TaNiGe2 (I4/mmm)

TaNiGe2 was built from TaNiGa2 (I4/mmm; itself made from TaGa3 by substitution) by replacing Ga by Ge.

We optimised the atoms and lattice with plane-wave PBEsol in GPAW, keeping the symmetry.

Computing times, on virtual CPUs of a shared server
Method | k-points | One run
PBEsol (GPAW) | 10×10×10 | 93 s on 2 CPUs
One run is the wall time to compute the 4-atom cell from scratch, at fixed geometry with those k-points, plus any analysis of its bands, orbitals and charges, which differs between methods.

A machine-learned potential finds that this structure, once disturbed, distorts and gains at least 106 meV per atom. The density of states is a broadened average over interpolated bands, and can be 20% or more from the value at the Fermi level itself. The properties listed below are for a state with no moment on Ni. The Fermi velocity is from interpolated bands, which at times puts it 10 to 20% too low.

The crystal is tetragonal (I4/mmm). Its primitive cell in extended XYZ format, in Å:
4
Lattice="0 -3.7505 0 -3.7505 0 0 1.8753 -1.8753 -4.1407" pbc="T T T"
Ni -1.875 -1.875 0
Ge -1.875 -3.751 -2.07
Ge 0 -1.875 -2.07
Ta 0 0 0

Method | Formation energy (eV/atom) | Volume per atom (Å³) | Density of states at E_F (states/eV per atom) | Mean Fermi velocity (10⁵ m/s)
PBEsol | −0.013 | 14.56 | 0.84 | 2.7

It has no band gap in PBEsol, and the states at the Fermi level are mainly Ni d and Ta d. The machine-learned potential SevenNet-l3i5 has no result, as it relaxes the crystal to another structure.